NbWMoSi6 (I4mm)

The starting structure is that of WSi2 (I4/mmm), with 1/3 of the W replaced by Nb and 1/3 of the W replaced by Mo in one ordered arrangement.

Structure relaxed by PBE in the program VASP. Relaxed separately: the machine-learned potential PET-OMat-S.

Computing times, on virtual CPUs of a shared server
Method | k-points | One run
PBE (VASP) | 10×10×10 | 1.9 min on 2 CPUs
r2SCAN (VASP) | 10×10×10 | 3.8 min on 2 CPUs
PET-OMat-S | n/a | under 1 s on 1 CPU
One run is the wall time to compute the 9-atom cell from scratch, at fixed geometry with those k-points, plus any analysis of its bands, orbitals and charges, which differs between methods.

The density of states is a broadened average over interpolated bands, and can be 20% or more from the value at the Fermi level itself.

The crystal is tetragonal (I4mm). Its primitive cell in POSCAR format:
NbWMoSi6
1.0
0 -3.2392 0
3.2392 0 0
-1.6196 -1.6196 12.0078
Si Nb Mo W
6 1 1 1
Direct
0.111 0.889 0.778
0.2204 0.7796 0.5591
0.7761 0.2239 0.4479
0.8907 0.1093 0.2185
0.4465 0.5535 0.1069
0.5552 0.4448 0.8897
0.3333 0.6667 0.3334
0.0016 0.9984 0.9967
0.6651 0.3349 0.6697

At 0 K, PET-OMat-S finds no imaginary vibration in a supercell of 36 atoms.

Property | PBE | PET-OMat-S
Formation energy (eV/atom) | −0.431 | −0.419
Volume per atom (Å³) | 14.00 | 14.01
Bulk modulus (GPa) | n/a | 193
Density of states at E_F (states/eV per atom) | 0.22 | n/a

It has no band gap in PBE, and the states at the Fermi level are mainly Nb d, Mo d and W d.